Relaxed structures: ZnCl2

Hydrostatic pressure was applied to ZnCl2. The atoms and the lattice relaxed at each pressure.

ZnCl2 (R-3m), at 0.5 GPa, relaxed in PBE+D3(BJ) (VASP):
{"group": "R-3m", "cell": {"a": 3.543, "c": 17.228}, "sites": [["Cl", "6c", 0, 0, 0.2536], ["Zn", "3a", 0, 0, 0]]}

ZnCl2 (R-3m), at 1 GPa, relaxed in PBE+D3(BJ) (VASP):
{"group": "R-3m", "cell": {"a": 3.532, "c": 17.026}, "sites": [["Cl", "6c", 0, 0, 0.2527], ["Zn", "3a", 0, 0, 0]]}

ZnCl2 (R-3m), at 1.5 GPa, relaxed in PBE+D3(BJ) (VASP):
{"group": "R-3m", "cell": {"a": 3.522, "c": 16.86}, "sites": [["Cl", "6c", 0, 0, 0.2519], ["Zn", "3a", 0, 0, 0]]}
